Relaxed structures: Ag4Cu3In3

Hydrostatic pressure was applied to Ag4Cu3In3. The atoms and the lattice relaxed at each pressure.

Ag4Cu3In3 (Amm2), at 5 GPa, relaxed in PBEsol (VASP):
{"group": "Amm2", "cell": {"a": 4.582, "b": 2.885, "c": 24.38}, "sites": [["Ag", "2a", 0, 0, 0.3313], ["Ag", "2a", 0, 0, 0.7321], ["Ag", "2b", 0.5, 0, 0.2691], ["Ag", "2b", 0.5, 0, 0.6656], ["Cu", "2a", 0, 0, 0.5355], ["Cu", "2b", 0.5, 0, 0.0687], ["Cu", "2b", 0.5, 0, 0.8647], ["In", "2a", 0, 0, 0.128], ["In", "2a", 0, 0, 0.9279], ["In", "2b", 0.5, 0, 0.4771]]}

Ag4Cu3In3 (Amm2), at 10 GPa, relaxed in PBEsol (VASP):
{"group": "Amm2", "cell": {"a": 4.562, "b": 2.848, "c": 23.887}, "sites": [["Ag", "2a", 0, 0, 0.268], ["Ag", "2a", 0, 0, 0.6681], ["Ag", "2b", 0.5, 0, 0.3346], ["Ag", "2b", 0.5, 0, 0.7303], ["Cu", "2a", 0, 0, 0.4658], ["Cu", "2b", 0.5, 0, 0.1335], ["Cu", "2b", 0.5, 0, 0.932], ["In", "2a", 0, 0, 0.0708], ["In", "2a", 0, 0, 0.8724], ["In", "2b", 0.5, 0, 0.5244]]}

Ag4Cu3In3 (Amm2), at 20 GPa, relaxed in PBEsol (VASP):
{"group": "Amm2", "cell": {"a": 4.497, "b": 2.793, "c": 23.311}, "sites": [["Ag", "2a", 0, 0, 0.3325], ["Ag", "2a", 0, 0, 0.732], ["Ag", "2b", 0.5, 0, 0.2699], ["Ag", "2b", 0.5, 0, 0.6651], ["Cu", "2a", 0, 0, 0.5335], ["Cu", "2b", 0.5, 0, 0.0673], ["Cu", "2b", 0.5, 0, 0.8675], ["In", "2a", 0, 0, 0.1274], ["In", "2a", 0, 0, 0.9305], ["In", "2b", 0.5, 0, 0.4743]]}
